W2NbSb (P42/mmc)

W2NbSb was modelled from Ta2NbSb (P42/mmc) by replacing Ta by W.

r2SCAN: meta-GGA DFT (our DFT code), gave the structure
PBEsol: plane-wave DFT (our DFT code), relaxed for itself
PET-MAD-S 1.6: machine-learned potential, relaxed for itself

Computing times, on virtual CPUs of a shared AMD EPYC server
Method | k-points | One run
r2SCAN (our DFT code) | 8×8×8 | 82 s on 1 CPU
PBEsol (our DFT code) | 8×8×8 | 43 s on 1 CPU
SCAN (GPAW) | 8×8×8 | not given
HSE06 (our DFT code) | 7×7×7 | 45 s on 8 CPUs
HSE03+SOC (our DFT code) | 7×7×7 | 2.2 min on 16 CPUs
PET-MAD-S 1.6 | n/a | under 1 s on 1 CPU
One run is the wall time to compute the 8-atom cell from scratch, at fixed geometry with those k-points, plus any analysis of its bands, orbitals and charges, which differs between methods.

The resistivity is only the part that phonons cause in a perfect, ordered crystal, by the Boltzmann equation with harmonic phonons and no thermal expansion. In tests, half of 74 compounds measured 1.1 to 2 times r2SCAN's value, or 1.2 to 2.1 times PBEsol's, in part from their defects. A quarter measured more, carbides often several times as much, and a few about a third less than was computed. Spin-orbit coupling is left out, and can matter with W: in tests with Ta, W, Re, Ir and Pt, leaving it out put the resistivity 4 to 36% low. The mean over directions is the inverse of the mean conductivity, and is near a polycrystal's value.

Property | r2SCAN | PBEsol | PET-MAD-S 1.6
Formation energy (eV/atom) | 0.176 | 0.141 | 0.150
Volume per atom (Å³) | 17.12 | 16.87 | 17.09
Resistivity from phonons at 300 K (mean over directions), in μΩ cm | 20.9 | 19.9 | n/a
Bulk modulus (GPa) | n/a | 237 | 214

It has no band gap in r2SCAN, and the states at the Fermi level are mainly W d and Nb d. It has none in HSE06 or HSE03+SOC either.

At 0 K, r2SCAN finds no imaginary vibration in a supercell of 64 atoms. In r2SCAN it is unstable against its elements.

The crystal is tetragonal (P42/mmc). Its primitive cell in POSCAR format:
W2NbSb
1.0
5.1582 0 0
0 5.1582 0
0 0 5.1489
Nb Sb W
2 2 4
Direct
0.5 0.5 0.25
0.5 0.5 0.75
0 0.5 0
0.5 0 0.5
0.2479 0 0
0.7521 0 0
0 0.2479 0.5
0 0.7521 0.5